Relaxed structures: Mg5ZnO6

Shear strain was applied to Mg5ZnO6 between [001] and [100]. The strain is the decrease of the right angle between them, in hundredths of a radian. Indices refer to the conventional cell of the ordered crystal (P2/m). On the cubic axes of the simpler crystal in which Mg and Zn aren't told apart, [001] is of the type <111> and [100] is of the type <211>. Only the atoms relaxed in the strained cells.

Mg5ZnO6 (P2/m), relaxed in PBE (VASP):
{"group": "P2/m", "cell": {"a": 5.219, "b": 3.016, "c": 7.381, "beta": 90.02}, "sites": [["Mg", "1f", 0, 0.5, 0.5], ["Mg", "2m", 0.1671, 0, 0.8358], ["Mg", "2n", 0.3339, 0.5, 0.1678], ["O", "1b", 0, 0.5, 0], ["O", "1d", 0.5, 0, 0], ["O", "2m", 0.1623, 0, 0.3312], ["O", "2n", 0.329, 0.5, 0.6717], ["Zn", "1g", 0.5, 0, 0.5]]}

Mg5ZnO6 (P2/m), +0.75% shear strain between [001] and [100], relaxed in PBE (VASP):
{"group": "P2/m", "cell": {"a": 5.219, "b": 3.016, "c": 7.381, "beta": 90.41}, "sites": [["Mg", "1f", 0, 0.5, 0.5], ["Mg", "2m", 0.1673, 0, 0.1643], ["Mg", "2n", 0.3336, 0.5, 0.8323], ["O", "1b", 0, 0.5, 0], ["O", "1d", 0.5, 0, 0], ["O", "2m", 0.1618, 0, 0.6689], ["O", "2n", 0.3295, 0.5, 0.3285], ["Zn", "1g", 0.5, 0, 0.5]]}

Mg5ZnO6 (P2/m), +1.5% shear strain between [001] and [100], relaxed in PBE (VASP):
{"group": "P2/m", "cell": {"a": 5.219, "b": 3.016, "c": 7.381, "beta": 90.84}, "sites": [["Mg", "1f", 0, 0.5, 0.5], ["Mg", "2m", 0.1674, 0, 0.1643], ["Mg", "2n", 0.3334, 0.5, 0.8323], ["O", "1b", 0, 0.5, 0], ["O", "1d", 0.5, 0, 0], ["O", "2m", 0.1613, 0, 0.6691], ["O", "2n", 0.33, 0.5, 0.3286], ["Zn", "1g", 0.5, 0, 0.5]]}

Mg5ZnO6 (P2/m), +2.25% shear strain between [001] and [100], relaxed in PBE (VASP):
{"group": "P2/m", "cell": {"a": 5.219, "b": 3.016, "c": 7.382, "beta": 91.27}, "sites": [["Mg", "1f", 0, 0.5, 0.5], ["Mg", "2m", 0.1675, 0, 0.1643], ["Mg", "2n", 0.3331, 0.5, 0.8324], ["O", "1b", 0, 0.5, 0], ["O", "1d", 0.5, 0, 0], ["O", "2m", 0.1608, 0, 0.6692], ["O", "2n", 0.3305, 0.5, 0.3287], ["Zn", "1g", 0.5, 0, 0.5]]}
